Crystal record: VTaNbC3 (P3m1)

The starting structure is that of TaC (Fm-3m), with 1/3 of the Ta replaced by Nb and 1/3 of the Ta replaced by V in one ordered arrangement.

Method
PBEsol: plane-wave DFT (VASP), gave the structure
SevenNet-l3i5: machine-learned potential, relaxed for itself

Computing times, on virtual CPUs of a shared server
Method | k-points | One run
PBEsol (VASP) | 14×14×5 | not given
r2SCAN (GPAW) | 14×14×5 | 3.5 min on 2 CPUs
SevenNet-l3i5 | n/a | 1.4 s on 1 CPU
One run is the wall time to compute the 6-atom cell from scratch, at fixed geometry with those k-points, plus any analysis of its bands, orbitals and charges, which differs between methods.

The density of states is a broadened average over interpolated bands, and can be 20% or more from the value at the Fermi level itself. The formation energy's elemental references include diamond-cubic C.

Structure
The crystal is trigonal (P3m1). Its primitive cell in POSCAR format:
VTaNbC3
1.0
3.0856 0 0
-1.5428 2.6722 0
0 0 7.4759
C V Nb Ta
3 1 1 1
Direct
0.3333 0.6667 0.8206
0 0 0.5148
0.6667 0.3333 0.1651
0.6667 0.3333 0.6655
0.3333 0.6667 0.343
0 0 0.991

Stability
At 0 K, SevenNet-l3i5 finds no imaginary vibration in a supercell of 24 atoms.

Properties
Method | Formation energy (eV/atom) | Volume per atom (Å³) | Bulk modulus (GPa) | Density of states at E_F (states/eV per atom)
PBEsol | −0.581 | 10.27 | n/a | 0.40
SevenNet-l3i5 | −0.522 | 10.68 | 311 | n/a

It has no band gap in PBEsol, and the states at the Fermi level are mainly V d and Nb d.